Relaxed structures: U2RuC2

In U2RuC2, one C atom in 10 was replaced by B, N or O. All runs used one cell of 25 atoms, in which the atoms and the lattice relaxed.

B substituting for C in U2RuC2 (I4/mmm), 1 in 10, spin-polarized, relaxed in PBEsol:
{"group": "I4", "cell": {"a": 7.609, "c": 12.338}, "sites": [["B", "2a", 0, 0, 0.4276], ["C", "2a", 0, 0, 0.7766], ["C", "8c", 0.0995, 0.3016, 0.272], ["C", "8c", 0.1011, 0.2991, 0.9271], ["Ru", "2a", 0, 0, 0.6037], ["Ru", "8c", 0.1012, 0.3039, 0.0995], ["U", "2a", 0, 0, 0.2382], ["U", "2a", 0, 0, 0.9582], ["U", "8c", 0.1008, 0.3032, 0.4561], ["U", "8c", 0.1014, 0.299, 0.7442]]}

B substituting for C in U2RuC2 (I4/mmm), 1 in 10, spin-polarized, relaxed in LDA:
{"group": "I4", "cell": {"a": 7.57, "c": 12.245}, "sites": [["B", "2a", 0, 0, 0.2273], ["C", "2a", 0, 0, 0.577], ["C", "8c", 0.0995, 0.3016, 0.0723], ["C", "8c", 0.1011, 0.2991, 0.7268], ["Ru", "2a", 0, 0, 0.4036], ["Ru", "8c", 0.1013, 0.3042, 0.8995], ["U", "2a", 0, 0, 0.0375], ["U", "2a", 0, 0, 0.759], ["U", "8c", 0.1007, 0.3031, 0.2567], ["U", "8c", 0.1014, 0.2989, 0.5436]]}

B substituting for C in U2RuC2 (I4/mmm), 1 in 10, spin-polarized, relaxed in r2SCAN (doubtful):
{"group": "I4", "cell": {"a": 7.674, "c": 12.704}, "sites": [["B", "2a", 0, 0, 0.2295], ["C", "2a", 0, 0, 0.5747], ["C", "8c", 0.1001, 0.3032, 0.0711], ["C", "8c", 0.1014, 0.2995, 0.728], ["Ru", "2a", 0, 0, 0.4025], ["Ru", "8c", 0.1012, 0.3042, 0.8995], ["U", "2a", 0, 0, 0.0407], ["U", "2a", 0, 0, 0.7563], ["U", "8c", 0.1008, 0.3033, 0.2552], ["U", "8c", 0.1015, 0.2991, 0.5452]]}

N substituting for C in U2RuC2 (I4/mmm), 1 in 10, spin-polarized, relaxed in PBEsol:
{"group": "I4", "cell": {"a": 7.598, "c": 12.294}, "sites": [["C", "2a", 0, 0, 0.5702], ["C", "8c", 0.0994, 0.3009, 0.7276], ["C", "8c", 0.1004, 0.299, 0.0732], ["N", "2a", 0, 0, 0.2267], ["Ru", "2a", 0, 0, 0.3992], ["Ru", "8c", 0.0995, 0.2983, 0.9003], ["U", "2a", 0, 0, 0.0445], ["U", "2a", 0, 0, 0.7551], ["U", "8c", 0.0994, 0.3008, 0.5434], ["U", "8c", 0.1001, 0.2991, 0.2566]]}

N substituting for C in U2RuC2 (I4/mmm), 1 in 10, spin-polarized, relaxed in LDA (doubtful):
{"group": "I4", "cell": {"a": 7.558, "c": 12.192}, "sites": [["C", "2a", 0, 0, 0.5703], ["C", "8c", 0.0994, 0.3009, 0.7273], ["C", "8c", 0.1005, 0.2988, 0.0736], ["N", "2a", 0, 0, 0.2264], ["Ru", "2a", 0, 0, 0.3989], ["Ru", "8c", 0.0995, 0.2979, 0.9003], ["U", "2a", 0, 0, 0.0442], ["U", "2a", 0, 0, 0.7555], ["U", "8c", 0.0993, 0.3009, 0.5427], ["U", "8c", 0.1001, 0.2991, 0.2573]]}

N substituting for C in U2RuC2 (I4/mmm), 1 in 10, spin-polarized, relaxed in r2SCAN (doubtful):
{"group": "I4", "cell": {"a": 7.669, "c": 12.656}, "sites": [["C", "2a", 0, 0, 0.57], ["C", "8c", 0.0991, 0.3004, 0.7286], ["C", "8c", 0.1006, 0.2995, 0.0719], ["N", "2a", 0, 0, 0.2289], ["Ru", "2a", 0, 0, 0.4006], ["Ru", "8c", 0.0999, 0.299, 0.9], ["U", "2a", 0, 0, 0.0444], ["U", "2a", 0, 0, 0.7541], ["U", "8c", 0.0996, 0.3006, 0.5448], ["U", "8c", 0.0999, 0.299, 0.2551]]}

O substituting for C in U2RuC2 (I4/mmm), 1 in 10, spin-polarized, relaxed in PBEsol:
{"group": "I4", "cell": {"a": 7.602, "c": 12.313}, "sites": [["C", "2a", 0, 0, 0.5696], ["C", "8c", 0.0997, 0.3015, 0.728], ["C", "8c", 0.1007, 0.2987, 0.0732], ["O", "2a", 0, 0, 0.2269], ["Ru", "2a", 0, 0, 0.4016], ["Ru", "8c", 0.1, 0.2988, 0.9003], ["U", "2a", 0, 0, 0.0402], ["U", "2a", 0, 0, 0.7543], ["U", "8c", 0.0997, 0.3013, 0.5437], ["U", "8c", 0.1011, 0.3009, 0.2567]]}

O substituting for C in U2RuC2 (I4/mmm), 1 in 10, spin-polarized, relaxed in LDA (doubtful):
{"group": "I4", "cell": {"a": 7.561, "c": 12.2}, "sites": [["C", "2a", 0, 0, 0.5693], ["C", "8c", 0.0995, 0.3017, 0.7277], ["C", "8c", 0.1008, 0.2983, 0.0738], ["O", "2a", 0, 0, 0.2263], ["Ru", "2a", 0, 0, 0.4007], ["Ru", "8c", 0.0998, 0.298, 0.9005], ["U", "2a", 0, 0, 0.0401], ["U", "2a", 0, 0, 0.7545], ["U", "8c", 0.0994, 0.3015, 0.5429], ["U", "8c", 0.1011, 0.3006, 0.2575]]}

O substituting for C in U2RuC2 (I4/mmm), 1 in 10, spin-polarized, relaxed in r2SCAN (doubtful):
{"group": "I4", "cell": {"a": 7.685, "c": 12.662}, "sites": [["C", "2a", 0, 0, 0.5696], ["C", "8c", 0.0986, 0.3005, 0.7289], ["C", "8c", 0.1011, 0.2993, 0.0721], ["O", "2a", 0, 0, 0.231], ["Ru", "2a", 0, 0, 0.4036], ["Ru", "8c", 0.1002, 0.2992, 0.9], ["U", "2a", 0, 0, 0.0402], ["U", "2a", 0, 0, 0.7527], ["U", "8c", 0.0994, 0.301, 0.5448], ["U", "8c", 0.1009, 0.3014, 0.255]]}
